Relaxed structures: Zr6AlTe2

In Zr6AlTe2, one Te atom in 6 was replaced by P, Se or Br. All runs used one cell of 27 atoms, in which the atoms and the lattice relaxed.

Zr6AlTe2 (P31m), relaxed in r2SCAN+SOC:
{"group": "P31m", "cell": {"a": 7.599, "c": 3.981}, "sites": [["Al", "1a", 0, 0, 0.9995], ["Te", "2b", "1/3", "2/3", 0.5002], ["Zr", "3c", 0, 0.2443, 0.4996], ["Zr", "3c", 0, 0.5935, 0.0004]]}

Zr6AlTe2 (P31m), relaxed in HSE06:
{"group": "P31m", "cell": {"a": 7.558, "c": 3.97}, "sites": [["Al", "1a", 0, 0, 0.0008], ["Te", "2b", "1/3", "2/3", 0.4997], ["Zr", "3c", 0, 0.4082, 0.9993], ["Zr", "3c", 0, 0.7561, 0.5006]]}

P substituting for Te in Zr6AlTe2 (P31m), 1 in 6, relaxed in r2SCAN:
{"group": "R3", "cell": {"a": 13.063, "c": 11.901}, "sites": [["Al", "9b", 0.0042, 0.3352, 0.0002], ["P", "3a", 0, 0, 0.1675], ["Te", "3a", 0, 0, 0.5015], ["Te", "3a", 0, 0, 0.8316], ["Te", "9b", 0.0017, 0.6683, 0.1663], ["Zr", "9b", 0.0758, 0.2408, 0.1667], ["Zr", "9b", 0.0806, 0.4958, 0.1685], ["Zr", "9b", 0.0806, 0.4961, 0.4985], ["Zr", "9b", 0.1879, 0.1289, 0.3281], ["Zr", "9b", 0.1887, 0.129, 0.0051], ["Zr", "9b", 0.1984, 0.7307, 0.3329]]}

P substituting for Te in Zr6AlTe2 (P31m), 1 in 6, relaxed in PBEsol:
{"group": "R3", "cell": {"a": 12.956, "c": 11.716}, "sites": [["Al", "9b", 0.0045, 0.3356, 0.0002], ["P", "3a", 0, 0, 0.1675], ["Te", "3a", 0, 0, 0.5019], ["Te", "3a", 0, 0, 0.8312], ["Te", "9b", 0.0002, 0.6649, 0.833], ["Zr", "9b", 0.0757, 0.2397, 0.1665], ["Zr", "9b", 0.081, 0.4972, 0.1688], ["Zr", "9b", 0.0814, 0.4972, 0.4984], ["Zr", "9b", 0.1869, 0.1288, 0.3282], ["Zr", "9b", 0.1878, 0.1292, 0.005], ["Zr", "9b", 0.1978, 0.73, 0.333]]}

P substituting for Te in Zr6AlTe2 (P31m), 1 in 6, relaxed in r2SCAN+SOC:
{"group": "R3", "cell": {"a": 13.062, "c": 11.903}, "sites": [["Al", "9b", 0.0042, 0.3352, 0.3335], ["P", "3a", 0, 0, 0.5008], ["Te", "3a", 0, 0, 0.1649], ["Te", "3a", 0, 0, 0.8348], ["Te", "9b", 0.0017, 0.6683, 0.4997], ["Zr", "9b", 0.0758, 0.2409, 0.5], ["Zr", "9b", 0.0806, 0.4959, 0.5019], ["Zr", "9b", 0.0807, 0.4962, 0.8319], ["Zr", "9b", 0.188, 0.1289, 0.6615], ["Zr", "9b", 0.1888, 0.1291, 0.3383], ["Zr", "9b", 0.1983, 0.7307, 0.6663]]}

P substituting for Te in Zr6AlTe2 (P31m), 1 in 6, relaxed in HSE06:
{"group": "R3", "cell": {"a": 12.997, "c": 11.86}, "sites": [["Al", "9b", 0.0039, 0.3351, 0.3336], ["P", "3a", 0, 0, 0.5006], ["Te", "3a", 0, 0, 0.1649], ["Te", "3a", 0, 0, 0.8349], ["Te", "9b", 0, 0.6649, 0.1664], ["Zr", "9b", 0.0757, 0.2411, 0.5001], ["Zr", "9b", 0.0805, 0.496, 0.8321], ["Zr", "9b", 0.0806, 0.4958, 0.5018], ["Zr", "9b", 0.1879, 0.1294, 0.6616], ["Zr", "9b", 0.1888, 0.1295, 0.3379], ["Zr", "9b", 0.198, 0.7297, 0.6663]]}

Se substituting for Te in Zr6AlTe2 (P31m), 1 in 6, relaxed in r2SCAN:
{"group": "R3", "cell": {"a": 13.096, "c": 11.903}, "sites": [["Al", "9b", 0.0029, 0.3347, 0.3335], ["Se", "3a", 0, 0, 0.5007], ["Te", "3a", 0, 0, 0.1658], ["Te", "3a", 0, 0, 0.834], ["Te", "9b", 0.0013, 0.6678, 0.4998], ["Zr", "9b", 0.0777, 0.2446, 0.5], ["Zr", "9b", 0.0806, 0.4961, 0.8324], ["Zr", "9b", 0.081, 0.4959, 0.5013], ["Zr", "9b", 0.1926, 0.1325, 0.6647], ["Zr", "9b", 0.1932, 0.1329, 0.3355], ["Zr", "9b", 0.1979, 0.7298, 0.6659]]}

Se substituting for Te in Zr6AlTe2 (P31m), 1 in 6, relaxed in PBEsol:
{"group": "R3", "cell": {"a": 12.985, "c": 11.723}, "sites": [["Al", "9b", 0.0031, 0.3349, 0.3335], ["Se", "3a", 0, 0, 0.5008], ["Te", "3a", 0, 0, 0.1655], ["Te", "3a", 0, 0, 0.8344], ["Te", "9b", 0.0012, 0.6679, 0.4998], ["Zr", "9b", 0.0779, 0.2437, 0.4998], ["Zr", "9b", 0.0813, 0.4972, 0.8322], ["Zr", "9b", 0.0814, 0.497, 0.5015], ["Zr", "9b", 0.1915, 0.1321, 0.6644], ["Zr", "9b", 0.1922, 0.1328, 0.3357], ["Zr", "9b", 0.1976, 0.7294, 0.6661]]}

Se substituting for Te in Zr6AlTe2 (P31m), 1 in 6, relaxed in r2SCAN+SOC:
{"group": "R3", "cell": {"a": 13.096, "c": 11.903}, "sites": [["Al", "9b", 0.0029, 0.3347, 0.3335], ["Se", "3a", 0, 0, 0.5006], ["Te", "3a", 0, 0, 0.1658], ["Te", "3a", 0, 0, 0.834], ["Te", "9b", 0.0013, 0.6678, 0.4998], ["Zr", "9b", 0.0777, 0.2447, 0.5], ["Zr", "9b", 0.0806, 0.4962, 0.8324], ["Zr", "9b", 0.0811, 0.496, 0.5013], ["Zr", "9b", 0.1925, 0.1323, 0.6647], ["Zr", "9b", 0.1932, 0.1327, 0.3354], ["Zr", "9b", 0.1979, 0.7298, 0.666]]}

Se substituting for Te in Zr6AlTe2 (P31m), 1 in 6, relaxed in HSE06:
{"group": "R3", "cell": {"a": 13.025, "c": 11.871}, "sites": [["Al", "9b", 0.0028, 0.3346, 0.3336], ["Se", "3a", 0, 0, 0.5004], ["Te", "3a", 0, 0, 0.1657], ["Te", "3a", 0, 0, 0.8341], ["Te", "9b", 0.0015, 0.668, 0.4998], ["Zr", "9b", 0.0774, 0.2448, 0.5001], ["Zr", "9b", 0.0804, 0.496, 0.8325], ["Zr", "9b", 0.0811, 0.4957, 0.5013], ["Zr", "9b", 0.1922, 0.1331, 0.6647], ["Zr", "9b", 0.1928, 0.1333, 0.3353], ["Zr", "9b", 0.1973, 0.7286, 0.6659]]}

Br substituting for Te in Zr6AlTe2 (P31m), 1 in 6, relaxed in r2SCAN:
{"group": "R3", "cell": {"a": 13.131, "c": 11.915}, "sites": [["Al", "9b", 0.0033, 0.3362, 0], ["Br", "3a", 0, 0, 0.1681], ["Te", "3a", 0, 0, 0.4991], ["Te", "3a", 0, 0, 0.8355], ["Te", "9b", 0.0005, 0.6651, 0.8332], ["Zr", "9b", 0.078, 0.245, 0.1655], ["Zr", "9b", 0.0792, 0.4959, 0.4988], ["Zr", "9b", 0.0808, 0.4965, 0.1689], ["Zr", "9b", 0.193, 0.7292, 0.6632], ["Zr", "9b", 0.1945, 0.7285, 0.0028], ["Zr", "9b", 0.1977, 0.7293, 0.3333]]}

Br substituting for Te in Zr6AlTe2 (P31m), 1 in 6, relaxed in PBEsol:
{"group": "R3", "cell": {"a": 13.009, "c": 11.739}, "sites": [["Al", "9b", 0.0036, 0.3366, 0], ["Br", "3a", 0, 0, 0.168], ["Te", "3a", 0, 0, 0.4996], ["Te", "3a", 0, 0, 0.8349], ["Te", "9b", 0.0004, 0.6651, 0.8332], ["Zr", "9b", 0.078, 0.2436, 0.1654], ["Zr", "9b", 0.0799, 0.4969, 0.4987], ["Zr", "9b", 0.0812, 0.4974, 0.1691], ["Zr", "9b", 0.1936, 0.7284, 0.664], ["Zr", "9b", 0.1952, 0.7275, 0.002], ["Zr", "9b", 0.1976, 0.729, 0.3334]]}

Br substituting for Te in Zr6AlTe2 (P31m), 1 in 6, relaxed in r2SCAN+SOC:
{"group": "R3", "cell": {"a": 13.13, "c": 11.916}, "sites": [["Al", "9b", 0.0032, 0.3362, 0.3334], ["Br", "3a", 0, 0, 0.5011], ["Te", "3a", 0, 0, 0.1687], ["Te", "3a", 0, 0, 0.8324], ["Te", "9b", 0.0004, 0.6651, 0.1666], ["Zr", "9b", 0.0781, 0.2452, 0.499], ["Zr", "9b", 0.0793, 0.496, 0.8321], ["Zr", "9b", 0.0809, 0.4965, 0.5023], ["Zr", "9b", 0.1932, 0.7291, 0.9967], ["Zr", "9b", 0.1945, 0.7285, 0.336], ["Zr", "9b", 0.1976, 0.7293, 0.6665]]}

Br substituting for Te in Zr6AlTe2 (P31m), 1 in 6, relaxed in HSE06:
{"group": "R3", "cell": {"a": 13.055, "c": 11.886}, "sites": [["Al", "9b", 0.0032, 0.3362, 0.0001], ["Br", "3a", 0, 0, 0.1688], ["Te", "3a", 0, 0, 0.4996], ["Te", "3a", 0, 0, 0.8351], ["Te", "9b", 0.0004, 0.6648, 0.8331], ["Zr", "9b", 0.0778, 0.245, 0.1656], ["Zr", "9b", 0.079, 0.4956, 0.4989], ["Zr", "9b", 0.0806, 0.4963, 0.1689], ["Zr", "9b", 0.1929, 0.7278, 0.6635], ["Zr", "9b", 0.1947, 0.7272, 0.0024], ["Zr", "9b", 0.1971, 0.728, 0.3331]]}
